Crystal record: Co2Ga2Sn (P-3m1)

This crystal was derived from Rh2In2Sn (P-3m1) by replacing In by Ga, then replacing Rh by Co.

Our DFT code relaxed the cell in PBEsol, with our DFT code's soft PAW datasets, plane waves to 420 eV, Gaussian smearing of 0.1 eV. A copy was also relaxed with the hybrid HSE06 (our DFT code) and the machine-learned potential PET-OMat-S.

Computing times, on virtual CPUs of a shared AMD EPYC server
Method | k-points | One run
PBEsol (our DFT code) | 10×10×7 | 22 s on 1 CPU
r2SCAN (our DFT code) | 10×10×7 | 37 s on 1 CPU
HSE06 (our DFT code) | 8×8×6 | 64 s on 4 CPUs
HSE12 (our DFT code) | 8×8×6 | 64 s on 4 CPUs
RPA@r2SCAN (VASP) | n/a | not given
PET-OMat-S | n/a | under 1 s on 1 CPU
PBEsol+DMFT (w2dynamics) | 12×12×10 | not given
One run is the wall time to compute the 5-atom cell from scratch, at fixed geometry with those k-points, plus any analysis of its bands, orbitals and charges, which differs between methods. The RPA's time for a cell covers about twenty starts of its program, on the primitive cell and several k-meshes, which count as one run. DMFT's k-points and times are for primitive cells, which can have fewer atoms, and one run covers its bands and all the iterations of its loop.

The properties listed below are for a state with no moment on Co. HSE06 tends to make a metal's bands too wide and its moments too large, so a GGA is often nearer to measurement. The density of states is a broadened average over interpolated bands, and can be 20% or more from the value at the Fermi level itself.

The crystal is trigonal (P-3m1). Its primitive cell in JSON:
{"lattice_angstrom": [[4.1729, 0.0, 0.0], [-2.0864, 3.6138, 0.0], [0.0, 0.0, 4.8581]], "species": ["Co", "Co", "Ga", "Ga", "Sn"], "fractional": [[0.3333, 0.6667, 0.1435], [0.6667, 0.3333, 0.8565], [0.3333, 0.6667, 0.6336], [0.6667, 0.3333, 0.3664], [0.0, 0.0, 0.0]]}

Formation energy (eV/atom): PBEsol gives −0.197, HSE06 gives 0.090, PET-OMat-S gives −0.149
Volume per atom (Å³): PBEsol gives 14.65, HSE06 gives 14.62, PET-OMat-S gives 15.35
Bulk modulus (GPa): PBEsol gives 145, HSE06 gives 148, PET-OMat-S gives 123
Density of states at E_F (states/eV per atom): PBEsol gives 0.72, HSE06 gives 0.45
Shear modulus (GPa): PBEsol gives 62, HSE06 gives 64, PET-OMat-S gives 50

It has no band gap in PBEsol, and the states at the Fermi level are mainly Co d. It has none in HSE06 or HSE12 either. Dynamical mean-field theory (PBEsol+DMFT in w2dynamics; U = 7.3 eV and J = 0.88 eV on Co d) describes the paramagnet at 600 K. Such results depend on U and J. The paramagnet is a Fermi liquid. It has a mass enhancement of 1.4 and no large unscreened d moment.

At 0 K, PBEsol finds no imaginary vibration at the zone centre. The RPA's numerical error is about 5 meV per atom in a crystal with a clear gap and 15 in one without, or at times three times that, so it doesn't resolve smaller differences. Its formation energies count from magnetic elements whose own energies can be 0.1 to 0.2 eV per atom off. In RPA@r2SCAN (VASP), at the PBEsol geometry and so with some strain energy, this crystal's formation energy from the elements is −0.112 eV/atom.